Relaxed structures: TaN

In TaN, every Ta atom was replaced by V, Nb or Mo. Each began in the structure of TaN, and the atoms and the lattice relaxed within its symmetry.

MoN (P-6m2), held on the lattice of TaN, relaxed in PBEsol (VASP):
{"group": "P-6m2", "cell": {"a": 2.926, "c": 2.873}, "sites": [["Mo", "1b", 0, 0, 0.5], ["N", "1e", "2/3", "1/3", 0]]}
